Crystal record: In2GaB3N3P3 (P31m)

This crystal was derived from AlBNP (P3m1; itself made from BN by substitution) by replacing Al by In, then replacing 33.3% of the In by Ga in an ordered pattern.

We optimised the atoms and lattice with plane-wave PBE, keeping the symmetry. We then ran the hybrid HSEsol on the result. For comparison we relaxed it with the machine-learned potential PET-MAD-S 1.6.

Computing times, on virtual CPUs of a shared Intel Xeon (Granite Rapids) server
Method | k-points | One run
PBE | 4×5×5 | 52 s on 1 CPU
r2SCAN | 4×5×5 | 33 s on 1 CPU
HSEsol | 3×3×3 | 1.7 min on 1 CPU
PET-MAD-S 1.6 | n/a | under 1 s on 1 CPU
One run is the wall time to compute the 12-atom cell from scratch, at fixed geometry with those k-points, plus any analysis of its bands, orbitals and charges, which differs between methods.

The formation energy's elemental references include orthorhombic P.

Band gap (eV): PBE gives 0.05, HSEsol gives 0.80
Formation energy (eV/atom): PBE gives −0.206, PET-MAD-S 1.6 gives −0.346
Volume per atom (Å³): PBE gives 13.39, PET-MAD-S 1.6 gives 13.15
Bulk modulus (GPa): PBE gives 134, PET-MAD-S 1.6 gives 145

The PBE gap is so narrow that the bands may be crossed or inverted.

At 0 K, PBE finds no imaginary vibration at the zone centre.

The crystal is trigonal (P31m). Its primitive cell in fractional coordinates:
a, b, c = 5.608, 5.752, 5.752 Å; α, β, γ = 60°, 90°, 90°
B 0.0436 0.0063 0
B 0.0436 0.3333 0.3271
B 0.0436 0.6604 0.6729
N 0.3206 0.0208 0
N 0.3206 0.3333 0.3126
N 0.3206 0.6459 0.6874
Ga 0.4575 0.3333 0
In 0.4781 0.6667 0.3333
In 0.4781 0 0.6667
P 0.8956 0.3333 0
P 0.9242 0.6667 0.3333
P 0.9242 0 0.6667

In has 3 N at 2.17 and 1 P at 2.50 Å; Ga has 3 N at 1.95 and 1 P at 2.46 Å; B has 1 N at 1.56 and 3 P at 2.05 to 2.06 Å.